Relaxed structures: Ti2Ni3Cu3

Films of Ti2Ni3Cu3 with (10-10) faces were cut to different thicknesses. Each has the bulk's composition, and bare surfaces. Indices refer to the conventional cell of the ordered crystal (R32). The in-plane lattice was held at the bulk's, and all atoms relaxed.

The (10-10) surface of Ti2Ni3Cu3 (R32), 3.9 Å film, relaxed in r2SCAN:
16
Lattice="6.7796 0 0 0 7.3481 0 0 0 15.8006" pbc="T T F"
Cu 5.787 3.66 6.597
Ti 3.411 0.536 6.846
Cu 5.551 6.171 6.753
Cu 6.032 1.215 6.944
Ti 3.059 4.555 6.978
Ni 1.187 7.131 6.991
Ni 1.417 2.485 7.228
Ni 4.065 2.494 7.923
Ni 0.675 4.855 7.877
Ni 4.807 4.863 8.573
Ni 4.577 0.217 8.809
Ti 6.448 2.793 8.822
Cu 2.642 6.133 8.857
Cu 2.161 1.177 9.048
Ti 0.021 6.812 8.954
Cu 2.397 3.688 9.204

The (10-10) surface of Ti2Ni3Cu3 (R32), 3.9 Å film, relaxed in PBEsol:
16
Lattice="6.7553 0 0 0 7.3111 0 0 0 15.8006" pbc="T T F"
Cu 5.759 3.643 6.607
Ti 3.396 0.53 6.846
Cu 5.526 6.141 6.765
Cu 6.004 1.211 6.953
Ti 3.063 4.538 6.982
Ni 1.179 7.1 6.994
Ni 1.417 2.475 7.211
Ni 4.054 2.481 7.935
Ni 0.676 4.83 7.866
Ni 4.795 4.836 8.589
Ni 4.557 0.211 8.807
Ti 6.441 2.773 8.819
Cu 2.627 6.1 8.848
Cu 2.148 1.17 9.036
Ti 0.018 6.781 8.955
Cu 2.382 3.668 9.194

The (10-10) surface of Ti2Ni3Cu3 (R32), 5.9 Å film, relaxed in r2SCAN:
24
Lattice="6.7796 0 0 0 7.3481 0 0 0 17.7507" pbc="T T F"
Ni 1.096 0.06 6.751
Ti 3.544 1.078 6.83
Ni 1.181 2.477 6.779
Cu 5.544 3.559 6.802
Cu 5.324 6.184 6.902
Ni 0.767 4.962 7.011
Cu 6.027 1.214 7.48
Ti 2.95 3.787 7.47
Cu 2.796 6.197 7.714
Ni 4.443 2.422 8.793
Ti 0.239 6.456 8.85
Cu 2.044 1.225 8.875
Ti 0.239 3.342 8.901
Ni 4.713 4.899 8.875
Ni 4.443 0.027 8.957
Cu 2.796 3.6 10.037
Cu 6.027 1.236 10.27
Ti 2.95 6.01 10.28
Ni 0.767 4.835 10.74
Cu 5.324 3.613 10.849
Ti 3.544 1.371 10.92
Cu 5.544 6.239 10.948
Ni 1.096 2.389 11
Ni 1.181 7.32 10.972

The (10-10) surface of Ti2Ni3Cu3 (R32), 5.9 Å film, relaxed in PBEsol:
24
Lattice="6.7553 0 0 0 7.3111 0 0 0 17.7507" pbc="T T F"
Ni 1.092 0.053 6.757
Ti 3.523 1.066 6.835
Ni 1.174 2.46 6.787
Cu 5.524 3.541 6.809
Cu 5.308 6.152 6.908
Ni 0.768 4.929 7.022
Cu 6 1.206 7.481
Ti 2.947 3.765 7.461
Cu 2.784 6.159 7.736
Ni 4.427 2.41 8.792
Cu 2.038 1.219 8.875
Ti 0.238 3.321 8.899
Ni 4.698 4.874 8.875
Ti 0.238 6.427 8.852
Ni 4.427 0.027 8.959
Cu 2.784 3.589 10.014
Cu 6 1.231 10.269
Ti 2.947 5.983 10.289
Ni 0.768 4.819 10.729
Cu 5.308 3.596 10.843
Ti 3.523 1.371 10.915
Cu 5.524 6.207 10.941
Ni 1.092 2.384 10.994
Ni 1.174 7.288 10.964

The (10-10) surface of Ti2Ni3Cu3 (R32), 7.8 Å film, relaxed in r2SCAN:
32
Lattice="6.7796 0 0 0 7.3481 0 0 0 19.7008" pbc="T T F"
Cu 5.593 3.473 6.646
Ni 1.208 2.393 6.729
Cu 5.332 6.092 6.826
Ni 1.155 7.272 6.835
Ni 0.754 4.888 6.936
Ti 3.436 0.773 6.989
Ti 3.003 3.812 7.198
Cu 5.989 1.121 7.356
Cu 2.514 5.972 8.381
Ni 4.414 2.377 8.631
Ti 0.206 3.4 8.767
Ni 4.753 4.827 8.776
Ti 0.052 6.444 8.842
Cu 1.874 1.298 8.894
Ni 4.418 7.285 9.029
Cu 2.757 3.65 9.713
Cu 6.147 1.249 9.988
Ni 1.028 4.961 10.672
Cu 5.264 3.601 10.807
Ni 1.363 0.071 10.924
Ti 3.596 1.498 10.934
Ti 3.441 5.802 10.859
Ni 1.024 2.521 11.07
Cu 5.904 6.275 11.32
Cu 2.599 3.777 12.345
Ti 6.393 1.087 12.503
Ti 0.046 4.126 12.712
Ni 4.144 0.01 12.765
Ni 4.544 4.975 12.865
Cu 1.942 6.154 12.875
Ni 4.597 2.506 12.971
Cu 2.203 1.426 13.054

The (10-10) surface of Ti2Ni3Cu3 (R32), 7.8 Å film, relaxed in PBEsol:
32
Lattice="6.7553 0 0 0 7.3111 0 0 0 19.7008" pbc="T T F"
Ni 1.206 2.385 6.746
Cu 5.572 3.46 6.66
Cu 5.304 6.06 6.835
Ni 1.153 7.238 6.845
Ni 0.754 4.865 6.947
Ti 3.423 0.773 6.992
Ti 3.007 3.81 7.203
Cu 5.966 1.117 7.367
Cu 2.499 5.944 8.396
Ni 4.399 2.369 8.637
Ti 0.207 3.379 8.774
Ni 4.737 4.808 8.792
Ti 0.046 6.411 8.842
Cu 1.875 1.292 8.893
Ni 4.397 7.251 9.03
Cu 2.742 3.634 9.707
Cu 6.12 1.24 9.994
Ni 1.02 4.934 10.67
Cu 5.252 3.582 10.808
Ni 1.36 0.066 10.908
Ti 3.585 1.495 10.927
Ti 3.424 5.774 10.858
Ni 1.021 2.505 11.064
Cu 5.877 6.241 11.305
Cu 2.588 3.757 12.334
Ti 6.385 1.064 12.498
Ti 0.045 4.101 12.709
Ni 4.132 0.009 12.754
Ni 4.531 4.947 12.855
Cu 1.926 6.125 12.866
Cu 2.194 1.414 13.04
Ni 4.583 2.489 12.954

The (10-10) surface of Ti2Ni3Cu3 (R32), 9.8 Å film, relaxed in r2SCAN:
40
Lattice="6.7796 0 0 0 7.3481 0 0 0 21.6509" pbc="T T F"
Cu 5.601 3.459 6.632
Ni 1.212 2.384 6.727
Cu 5.368 6.092 6.801
Ni 1.126 7.237 6.831
Ti 3.42 0.762 6.967
Ni 0.746 4.849 7.02
Ti 3.02 3.85 7.112
Cu 5.987 1.114 7.367
Cu 2.484 5.976 8.386
Ni 4.406 2.371 8.61
Ni 4.743 4.822 8.734
Cu 1.821 1.266 8.834
Ti 0.133 3.301 8.808
Ti 0.011 6.465 8.89
Ni 4.397 7.293 8.99
Cu 2.698 3.65 9.574
Cu 5.989 1.195 10.249
Ni 1.04 4.91 10.62
Ni 1.419 0 10.825
Ti 3.488 1.55 10.847
Cu 5.231 3.674 10.825
Ti 3.488 5.798 10.804
Ni 1.04 2.438 11.031
Cu 5.989 6.153 11.402
Cu 2.698 3.698 12.077
Ni 4.397 0.055 12.661
Ti 0.011 0.883 12.761
Ti 0.133 4.047 12.843
Cu 1.821 6.082 12.817
Ni 4.743 2.526 12.917
Ni 4.406 4.977 13.041
Cu 2.484 1.372 13.265
Cu 5.987 6.234 14.284
Ti 3.02 3.498 14.539
Ni 0.746 2.5 14.631
Ti 3.42 6.586 14.683
Ni 1.126 0.111 14.82
Cu 5.368 1.256 14.85
Ni 1.212 4.964 14.924
Cu 5.601 3.889 15.019

The (10-10) surface of Ti2Ni3Cu3 (R32), 9.8 Å film, relaxed in PBEsol:
40
Lattice="6.7553 0 0 0 7.3111 0 0 0 21.6509" pbc="T T F"
Cu 5.583 3.446 6.648
Ni 1.215 2.379 6.756
Cu 5.344 6.062 6.812
Ni 1.125 7.205 6.844
Ti 3.406 0.763 6.974
Ni 0.747 4.827 7.04
Ti 3.03 3.855 7.119
Cu 5.964 1.112 7.376
Cu 2.471 5.952 8.405
Ni 4.391 2.364 8.619
Cu 1.823 1.257 8.841
Ti 0.13 3.28 8.82
Ni 4.725 4.803 8.75
Ti 0.007 6.437 8.895
Ni 4.379 7.26 8.994
Cu 2.681 3.632 9.571
Cu 5.959 1.188 10.259
Ni 1.032 4.886 10.622
Ni 1.409 0 10.825
Ti 3.473 1.544 10.846
Cu 5.215 3.656 10.825
Ti 3.473 5.767 10.805
Ni 1.032 2.425 11.029
Cu 5.959 6.123 11.392
Cu 2.681 3.679 12.08
Ni 4.379 0.051 12.657
Ti 0.007 0.874 12.756
Ti 0.13 4.031 12.831
Cu 1.823 6.054 12.81
Ni 4.725 2.508 12.901
Ni 4.391 4.947 13.032
Cu 2.471 1.359 13.246
Cu 5.964 6.199 14.275
Ti 3.03 3.456 14.532
Ni 0.747 2.484 14.611
Ti 3.406 6.548 14.677
Ni 1.125 0.106 14.807
Cu 5.344 1.249 14.839
Ni 1.215 4.932 14.895
Cu 5.583 3.865 15.003
